Relaxed structures: Ga2TeSe

The amount of Bi in strained Ga2TeSe was varied, by putting it in place of one Te atom in cells of 28 and 16 atoms. In each cell the atoms and the lattice normal to the strained plane relaxed.

Ga2TeSe (R3m), under -1.2% of biaxial strain in the (0001) plane (on the ordered crystal's own axes), relaxed in PBEsol+D3(BJ) (GPAW):
{"group": "R3m", "cell": {"a": 3.913, "c": 23.447}, "sites": [["Ga", "3a", 0, 0, 0.0021], ["Ga", "3a", 0, 0, 0.1054], ["Se", "3a", 0, 0, 0.622], ["Te", "3a", 0, 0, 0.8282]]}

Ga2TeSe (R3m), under -1.2% of biaxial strain in the (0001) plane (on the ordered crystal's own axes), relaxed in r2SCAN+D3(BJ) (GPAW):
{"group": "R3m", "cell": {"a": 3.913, "c": 24.787}, "sites": [["Ga", "3a", 0, 0, 0.0049], ["Ga", "3a", 0, 0, 0.1028], ["Se", "3a", 0, 0, 0.6274], ["Te", "3a", 0, 0, 0.8226]]}

Ga2TeSe (R3m), under -1.2% of biaxial strain in the (0001) plane (on the ordered crystal's own axes), relaxed in LDA (CP2K):
{"group": "R3m", "cell": {"a": 3.913, "c": 24.101}, "sites": [["Ga", "3a", 0, 0, 0.0038], ["Ga", "3a", 0, 0, 0.1037], ["Se", "3a", 0, 0, 0.6255], ["Te", "3a", 0, 0, 0.8247]]}

Bi substituting for Te in Ga2TeSe (R3m), under -1.2% of biaxial strain in the (0001) plane (on the ordered crystal's own axes), 14.3% Bi, relaxed in rev-vdW-DF2 (VASP):
{"group": "R3", "cell": {"a": 10.353, "c": 24.676}, "sites": [["Bi", "3a", 0, 0, 0.7331], ["Ga", "3a", 0, 0, 0.4691], ["Ga", "3a", 0, 0, 0.5679], ["Ga", "9b", 0.0457, 0.2377, 0.1355], ["Ga", "9b", 0.0473, 0.2372, 0.2348], ["Ga", "9b", 0.1436, 0.7133, 0.5666], ["Ga", "9b", 0.1539, 0.7111, 0.4671], ["Se", "3a", 0, 0, 0.9475], ["Se", "9b", 0.0482, 0.2388, 0.6132], ["Se", "9b", 0.1424, 0.7142, 0.947], ["Te", "9b", 0.0486, 0.2382, 0.4144], ["Te", "9b", 0.141, 0.7123, 0.7476]]}

Bi substituting for Te in Ga2TeSe (R3m), under -1.2% of biaxial strain in the (0001) plane (on the ordered crystal's own axes), 14.3% Bi, relaxed in PBEsol+D3(BJ) (GPAW):
{"group": "R3", "cell": {"a": 10.353, "c": 23.409}, "sites": [["Bi", "3a", 0, 0, 0.7308], ["Ga", "3a", 0, 0, 0.4666], ["Ga", "3a", 0, 0, 0.5697], ["Ga", "9b", 0.045, 0.2371, 0.1333], ["Ga", "9b", 0.0469, 0.2368, 0.2369], ["Ga", "9b", 0.1433, 0.7131, 0.5689], ["Ga", "9b", 0.1522, 0.7115, 0.4651], ["Se", "3a", 0, 0, 0.9506], ["Se", "9b", 0.048, 0.2388, 0.6161], ["Se", "9b", 0.1423, 0.7139, 0.9503], ["Te", "9b", 0.0484, 0.2384, 0.4112], ["Te", "9b", 0.1405, 0.7117, 0.7443]]}

Bi substituting for Te in Ga2TeSe (R3m), under -1.2% of biaxial strain in the (0001) plane (on the ordered crystal's own axes), 14.3% Bi, relaxed in LDA (CP2K):
{"group": "R3", "cell": {"a": 10.353, "c": 23.934}, "sites": [["Bi", "3a", 0, 0, 0.735], ["Ga", "3a", 0, 0, 0.4683], ["Ga", "3a", 0, 0, 0.5687], ["Ga", "9b", 0.0455, 0.2374, 0.1348], ["Ga", "9b", 0.0473, 0.2374, 0.2356], ["Ga", "9b", 0.1434, 0.7138, 0.5672], ["Ga", "9b", 0.1517, 0.7121, 0.4662], ["Se", "3a", 0, 0, 0.947], ["Se", "9b", 0.0479, 0.2384, 0.6134], ["Se", "9b", 0.1423, 0.7141, 0.9471], ["Te", "9b", 0.0477, 0.2376, 0.414], ["Te", "9b", 0.1411, 0.7121, 0.7474]]}

Bi substituting for Te in Ga2TeSe (R3m), under -1.2% of biaxial strain in the (0001) plane (on the ordered crystal's own axes), 25% Bi, relaxed in rev-vdW-DF2 (VASP):
{"group": "R3m", "cell": {"a": 7.826, "c": 25.165}, "sites": [["Bi", "3a", 0, 0, 0.1622], ["Ga", "3a", 0, 0, 0.8974], ["Ga", "3a", 0, 0, 0.9948], ["Ga", "9b", 0.0032, 0.5016, 0.9959], ["Ga", "9b", 0.0204, 0.5102, 0.8985], ["Se", "3a", 0, 0, 0.3764], ["Se", "9b", 0.1669, 0.3337, 0.7069], ["Te", "9b", 0.0043, 0.5022, 0.1782]]}

Bi substituting for Te in Ga2TeSe (R3m), under -1.2% of biaxial strain in the (0001) plane (on the ordered crystal's own axes), 25% Bi, relaxed in PBEsol+D3(BJ) (GPAW):
{"group": "R3m", "cell": {"a": 7.826, "c": 23.502}, "sites": [["Bi", "3a", 0, 0, 0.1589], ["Ga", "3a", 0, 0, 0.8939], ["Ga", "3a", 0, 0, 0.997], ["Ga", "9b", 0.0028, 0.5014, 0.9984], ["Ga", "9b", 0.0195, 0.5098, 0.8952], ["Se", "3a", 0, 0, 0.3805], ["Se", "9b", 0.1669, 0.3339, 0.7112], ["Te", "9b", 0.0054, 0.5027, 0.1747]]}

Bi substituting for Te in Ga2TeSe (R3m), under -1.2% of biaxial strain in the (0001) plane (on the ordered crystal's own axes), 25% Bi, relaxed in r2SCAN+D3(BJ) (GPAW):
{"group": "R3m", "cell": {"a": 7.826, "c": 25.106}, "sites": [["Bi", "3a", 0, 0, 0.1648], ["Ga", "3a", 0, 0, 0.898], ["Ga", "3a", 0, 0, 0.9948], ["Ga", "9b", 0.0025, 0.5012, 0.9954], ["Ga", "9b", 0.0171, 0.5086, 0.8987], ["Se", "3a", 0, 0, 0.3741], ["Se", "9b", 0.1667, 0.3335, 0.7052], ["Te", "9b", 0.0031, 0.5015, 0.1799]]}

Bi substituting for Te in Ga2TeSe (R3m), under -1.2% of biaxial strain in the (0001) plane (on the ordered crystal's own axes), 25% Bi, relaxed in LDA (CP2K):
{"group": "R3m", "cell": {"a": 7.826, "c": 23.974}, "sites": [["Bi", "3a", 0, 0, 0.1631], ["Ga", "3a", 0, 0, 0.8958], ["Ga", "3a", 0, 0, 0.9963], ["Ga", "9b", 0.0022, 0.5011, 0.997], ["Ga", "9b", 0.0172, 0.5086, 0.8963], ["Se", "3a", 0, 0, 0.3772], ["Se", "9b", 0.167, 0.334, 0.7085], ["Te", "9b", 0.004, 0.502, 0.1772]]}
